Relaxed structures: Ca2LaIr

Films of Ca2LaIr with (100) faces were cut to different thicknesses. Each has the bulk's composition, and bare surfaces. Indices refer to the conventional cell of the ordered crystal (Pnma). The in-plane lattice was held at the bulk's, and all atoms relaxed.

Ca2LaIr (Pnma), relaxed in PBEsol (our DFT code):
{"group": "Pnma", "cell": {"a": 7.533, "b": 9.57, "c": 6.501}, "sites": [["Ca", "8d", 0.169, 0.0685, 0.1639], ["Ir", "4c", 0.1287, 0.75, 0.9818], ["La", "4c", 0.0473, 0.25, 0.6473]]}

Ca2LaIr (Pnma), relaxed in vdW-DF-cx (SIESTA):
{"group": "Pnma", "cell": {"a": 7.573, "b": 9.467, "c": 6.428}, "sites": [["Ca", "8d", 0.1707, 0.0658, 0.1601], ["Ir", "4c", 0.1276, 0.75, 0.9744], ["La", "4c", 0.0424, 0.25, 0.6384]]}

The (100) surface of Ca2LaIr (Pnma), 3.8 Å film, relaxed in PBEsol (our DFT code):
8
Lattice="9.5701 0 0 0 6.5007 0 0 0 15.5469" pbc="T T F"
Ca -0.001 3.252 6.116
Ca 4.786 3.252 6.116
La 7.178 0.393 7.774
Ir 7.178 2.86 7.774
Ir 2.393 3.64 7.773
La 2.393 6.108 7.773
Ca 0.001 3.249 9.431
Ca 4.784 3.249 9.431

The (100) surface of Ca2LaIr (Pnma), 3.8 Å film, relaxed in r2SCAN (our DFT code):
8
Lattice="9.7296 0 0 0 6.6432 0 0 0 15.5469" pbc="T T F"
Ca 0.003 3.318 6.097
Ca 4.862 3.318 6.097
La 7.297 0.461 7.773
Ir 7.297 2.909 7.771
Ir 2.432 3.735 7.776
La 2.432 6.182 7.774
Ca 4.868 3.325 9.45
Ca 9.727 3.325 9.45

The (100) surface of Ca2LaIr (Pnma), 3.8 Å film, relaxed in vdW-DF-cx (SIESTA):
8
Lattice="9.4661 0 0 0 6.4301 0 0 0 15.5469" pbc="T T F"
Ca -0.001 3.215 6.125
Ca 4.734 3.215 6.125
La 7.1 0.323 7.774
Ir 7.1 2.856 7.774
Ir 2.367 3.574 7.773
La 2.367 6.107 7.773
Ca 0.001 3.215 9.421
Ca 4.732 3.215 9.421

The (100) surface of Ca2LaIr (Pnma), 7.5 Å film, relaxed in PBEsol (our DFT code):
16
Lattice="9.5701 0 0 0 6.5007 0 0 0 19.3136" pbc="T T F"
Ca 0 2.844 6.776
Ca 4.785 2.844 6.776
La 2.393 5.719 7.707
La 7.178 6.469 7.707
Ir 7.178 2.451 8.746
Ir 2.393 3.238 8.746
Ca 0.359 1.219 9.657
Ca 4.426 1.219 9.657
Ca 5.144 4.469 9.657
Ca 9.211 4.469 9.657
Ir 2.393 5.701 10.567
Ir 7.178 6.488 10.567
La 7.178 2.469 11.606
La 2.393 3.219 11.606
Ca 0 6.094 12.538
Ca 4.785 6.094 12.538

The (100) surface of Ca2LaIr (Pnma), 7.5 Å film, relaxed in r2SCAN (our DFT code):
16
Lattice="9.7296 0 0 0 6.6432 0 0 0 19.3136" pbc="T T F"
Ca 0 2.906 6.753
Ca 4.865 2.906 6.753
La 7.297 0.021 7.689
La 2.432 5.792 7.689
Ir 7.297 2.487 8.742
Ir 2.432 3.326 8.742
Ca 0.396 1.246 9.657
Ca 4.469 1.246 9.657
Ca 5.261 4.567 9.657
Ca 9.334 4.567 9.657
Ir 7.297 0.004 10.571
Ir 2.432 5.809 10.571
La 7.297 2.471 11.625
La 2.432 3.342 11.625
Ca 0 6.228 12.561
Ca 4.865 6.228 12.561

The (100) surface of Ca2LaIr (Pnma), 7.5 Å film, relaxed in vdW-DF-cx (SIESTA):
16
Lattice="9.4661 0 0 0 6.4301 0 0 0 19.3136" pbc="T T F"
Ca 0 2.813 6.761
Ca 4.733 2.813 6.761
La 2.367 5.741 7.699
La 7.1 6.316 7.699
Ir 7.1 2.467 8.721
Ir 2.367 3.16 8.721
Ca 0.315 1.206 9.657
Ca 4.418 1.206 9.657
Ca 5.048 4.421 9.657
Ca 9.151 4.421 9.657
Ir 2.367 5.682 10.593
Ir 7.1 6.375 10.593
La 7.1 2.526 11.615
La 2.367 3.101 11.615
Ca 0 6.028 12.552
Ca 4.733 6.028 12.552

The (100) surface of Ca2LaIr (Pnma), 11.3 Å film, relaxed in PBEsol (our DFT code):
24
Lattice="9.5701 0 0 0 6.5007 0 0 0 23.0802" pbc="T T F"
Ca 0.363 2.622 6.455
Ca 4.422 2.622 6.455
Ir 7.178 3.116 7.31
La 2.393 5.654 7.54
La 7.178 0.671 7.944
Ir 2.393 3.262 8.528
Ca 5.445 4.241 9.28
Ca 8.91 4.241 9.28
Ca 0.626 1.084 10.234
Ca 4.159 1.084 10.234
Ir 7.178 6.338 10.61
La 2.393 4.308 11.164
La 7.178 2.193 11.916
Ir 2.393 0.162 12.47
Ca 5.411 5.416 12.846
Ca 8.944 5.416 12.846
Ca 0.66 2.26 13.8
Ca 4.125 2.26 13.8
Ir 7.178 3.239 14.552
La 2.393 5.83 15.136
La 7.178 0.847 15.54
Ir 2.393 3.385 15.771
Ca 5.148 3.878 16.625
Ca 9.207 3.878 16.625

The (100) surface of Ca2LaIr (Pnma), 11.3 Å film, relaxed in vdW-DF-cx (SIESTA):
24
Lattice="9.4661 0 0 0 6.4301 0 0 0 23.0802" pbc="T T F"
Ca 0.395 2.617 6.412
Ca 4.338 2.617 6.412
Ir 7.1 3.134 7.225
La 2.367 5.664 7.589
La 7.1 0.645 7.879
Ir 2.367 3.121 8.521
Ca 5.376 4.163 9.258
Ca 8.823 4.163 9.258
Ca 0.596 1.047 10.232
Ca 4.137 1.047 10.232
Ir 7.1 6.253 10.579
La 2.367 4.206 11.16
La 7.1 2.225 11.92
Ir 2.367 0.177 12.501
Ca 5.329 5.383 12.848
Ca 8.87 5.383 12.848
Ca 0.643 2.267 13.822
Ca 4.09 2.267 13.822
Ir 7.1 3.309 14.559
La 2.367 5.785 15.201
La 7.1 0.766 15.491
Ir 2.367 3.296 15.856
Ca 5.128 3.813 16.668
Ca 9.071 3.813 16.668
